Crystal record: BaSrCd4As4 (P-3m1)

This crystal was derived from BaCd2As2 (P-3m1) by making a 1 + 1 superlattice of Ba and Sr (0001) planes (on the ordered crystal's own axes).

The geometry is from r2SCAN (VASP, 520 eV cutoff) under symmetry constraints. Single-point runs followed with the hybrid PBE0@PBE (GPAW). Values from PBE (VASP) and the machine-learned potential MACE-MPA-0 follow a separate relaxation.

Computing times, on virtual CPUs of a shared server
Method | k-points | One run
r2SCAN (VASP) | 6×6×2 | not given
r2SCAN (GPAW) | 6×6×2 | 2 min on 8 CPUs
PBE (VASP) | 6×6×2 | not given
GLLB-SC (GPAW) | 6×6×2 | 61 s on 2 CPUs
PBE0@PBE (GPAW) | 4×4×1 | 2.4 min on 2 CPUs
MACE-MPA-0 | n/a | under 1 s on 1 CPU
One run is the wall time to compute the 10-atom cell from scratch, at fixed geometry with those k-points, plus any analysis of its bands, orbitals and charges, which differs between methods.

{"space_group": "P-3m1 (No. 164)", "abc_angstrom": [4.517, 4.517, 15.194], "angles": [90, 90, 120], "sites": [["As", "2d", 0.3333, 0.6667, 0.3651], ["As", "2d", 0.6667, 0.3333, 0.1226], ["Cd", "2d", 0.3333, 0.6667, 0.1789], ["Cd", "2d", 0.6667, 0.3333, 0.3095], ["Sr", "1a", 0, 0, 0], ["Ba", "1b", 0, 0, 0.5]]}

Ba has 6 As at 3.32 Å.

Property | Method and value
Band gap (eV) | r2SCAN gives 0.65, PBE0@PBE gives 1.40, PBE gives 0.15
Formation energy (eV/atom) | r2SCAN gives −0.794, PBE gives −0.639, MACE-MPA-0 gives −0.639
Volume per atom (Å³) | r2SCAN gives 26.85, PBE gives 27.41, MACE-MPA-0 gives 27.41
Bulk modulus (GPa) | MACE-MPA-0 gives 49
Harmonic-mean electron mass (m_e) | r2SCAN gives 0.075
Harmonic-mean hole mass (m_e) | r2SCAN gives 0.13

In r2SCAN the gap is direct in this ordered cell; the valence edge is mainly As p; the conduction edge is mainly As s and Cd s.

At 0 K, PBE finds no imaginary vibration at the zone centre.